Crystal record: CuAsSSe (Amm2)

CuAsSSe was built from CuBiSSe (Amm2; itself made from SnS by substitution) by replacing Bi by As.

PBEsol: plane-wave DFT (VASP), gave the structure
PET-OMAD-S: machine-learned potential, relaxed for itself

Computing times, on virtual CPUs of a shared server
Method | k-points | One run
PBEsol (VASP) | 11×11×11 | 2.5 min on 1 CPU
PET-OMAD-S | n/a | under 1 s on 1 CPU
One run is the wall time to compute the 4-atom cell from scratch, at fixed geometry with those k-points, plus any analysis of its bands, orbitals and charges, which differs between methods.

A machine-learned potential finds that this structure, once disturbed, distorts and gains at least 170 meV per atom. The density of states is a broadened average over interpolated bands, and can be 20% or more from the value at the Fermi level itself. The formation energy's elemental references include the S8 molecule. The Fermi velocity is from interpolated bands, which at times puts it 10 to 20% too low.

Method | Formation energy (eV/atom) | Volume per atom (Å³) | Density of states at E_F (states/eV per atom) | Mean Fermi velocity (10⁵ m/s)
PBEsol | 0.024 | 17.80 | 0.32 | 4.9
PET-OMAD-S | 0.012 | 17.80 | n/a | n/a

It has no band gap in PBEsol.

At 0 K, PET-OMAD-S finds it unstable, with imaginary vibration at the zone centre (down to 157i cm⁻¹). In PBEsol it is unstable against its elements.

The crystal is orthorhombic (Amm2). Its primitive cell in extended XYZ format, in Å:
4
Lattice="3.5373 0 0 0 1.7162 5.8654 0 -1.7162 5.8654" pbc="T T T"
S 1.769 0 3.968
Cu 1.769 0 1.725
Se 0 0 6.996
As 0 0 10.773